Computed properties of WRe2 (Fmmm)

WRe2 was derived from WMo2 (Fmmm; itself made from Mo by substitution) by replacing Mo by Re.

How was it computed?
We optimised the atoms and lattice with plane-wave PBEsol in VASP, keeping the symmetry. We then ran r2SCAN (Quantum ESPRESSO) on the result. For comparison we relaxed it with the machine-learned potential PET-OMat-S.

Computing times, on virtual CPUs of a shared server
Method | k-points | One run
PBEsol (VASP) | 14×14×14 | not given
r2SCAN (Quantum ESPRESSO) | 14×14×14 | 11 min on 6 CPUs
PET-OMat-S | n/a | under 1 s on 1 CPU
One run is the wall time to compute the 3-atom cell from scratch, at fixed geometry with those k-points, plus any analysis of its bands, orbitals and charges, which differs between methods.

A machine-learned potential finds that this structure, once disturbed, distorts and gains at least 93 meV per atom. The density of states is a broadened average over interpolated bands, and can be 20% or more from the value at the Fermi level itself. The Fermi velocity is from interpolated bands, which at times puts it 10 to 20% too low.

Where are the atoms?
The crystal is orthorhombic, Fmmm (No. 69), with a = 3.114 Å, b = 4.395 Å, c = 13.160 Å. Its sites are Re 8i (0, 0, 0.3332); W 4a (0, 0, 0).

What does the calculation predict?
Property | PBEsol | PET-OMat-S | r2SCAN
Formation energy (eV/atom) | 0.196 | 0.201 | n/a
Volume per atom (Å³) | 15.01 | 15.49 | n/a
Density of states at E_F (states/eV per atom) | 0.90 | n/a | 0.80
Mean Fermi velocity (10⁵ m/s) | 6.7 | n/a | 7.5

It has no band gap in PBEsol, and the states at the Fermi level are mainly Re d and W d.

What is known of its stability?
At 0 K, PET-OMat-S finds it unstable, with imaginary vibration at the zone centre (down to 91i cm⁻¹). In PBEsol it is unstable against its elements.